Relaxed structures: Ge2Si5C5

Hydrostatic pressure was applied to Ge2Si5C5. The atoms and the lattice relaxed at each pressure.

Ge2Si5C5 (Cm), at 1.5 GPa, relaxed in PBE:
{"group": "Cm", "cell": {"a": 14.649, "b": 3.265, "c": 6.642, "beta": 103.1}, "sites": [["C", "2a", 0.1898, 0.5, 0.8548], ["C", "2a", 0.2467, 0.5, 0.0895], ["C", "2a", 0.3149, 0, 0.1436], ["C", "2a", 0.3313, 0, 0.6693], ["C", "2a", 0.4994, 0.5, 0.5135], ["Ge", "2a", 0.1017, 0, 0.7924], ["Ge", "2a", 0.4123, 0, 0.4595], ["Si", "2a", 0.0745, 0, 0.3232], ["Si", "2a", 0.179, 0.5, 0.3088], ["Si", "2a", 0.2626, 0.5, 0.6439], ["Si", "2a", 0.3912, 0, 0.9481], ["Si", "2a", 0.4965, 0.5, 0.0034]]}

Ge2Si5C5 (Cm), at 3 GPa, relaxed in PBE:
{"group": "Cm", "cell": {"a": 14.602, "b": 3.25, "c": 6.624, "beta": 103.19}, "sites": [["C", "2a", 0.0008, 0, 0.4863], ["C", "2a", 0.1686, 0.5, 0.331], ["C", "2a", 0.1851, 0.5, 0.856], ["C", "2a", 0.253, 0, 0.9103], ["C", "2a", 0.3102, 0, 0.1455], ["Ge", "2a", 0.0879, 0.5, 0.541], ["Ge", "2a", 0.3983, 0.5, 0.2078], ["Si", "2a", 0.0032, 0, 0.9966], ["Si", "2a", 0.1089, 0.5, 0.0517], ["Si", "2a", 0.2374, 0, 0.3563], ["Si", "2a", 0.3209, 0, 0.6914], ["Si", "2a", 0.4255, 0.5, 0.6762]]}

Ge2Si5C5 (Cm), at 4.5 GPa, relaxed in PBE:
{"group": "Cm", "cell": {"a": 14.559, "b": 3.236, "c": 6.607, "beta": 103.31}, "sites": [["C", "2a", 0.0011, 0, 0.4861], ["C", "2a", 0.1686, 0.5, 0.3312], ["C", "2a", 0.1851, 0.5, 0.8556], ["C", "2a", 0.2528, 0, 0.9102], ["C", "2a", 0.3102, 0, 0.1459], ["Ge", "2a", 0.0882, 0.5, 0.5413], ["Ge", "2a", 0.3983, 0.5, 0.208], ["Si", "2a", 0.0028, 0, 0.9963], ["Si", "2a", 0.1089, 0.5, 0.0515], ["Si", "2a", 0.2375, 0, 0.3566], ["Si", "2a", 0.3209, 0, 0.692], ["Si", "2a", 0.4256, 0.5, 0.6752]]}
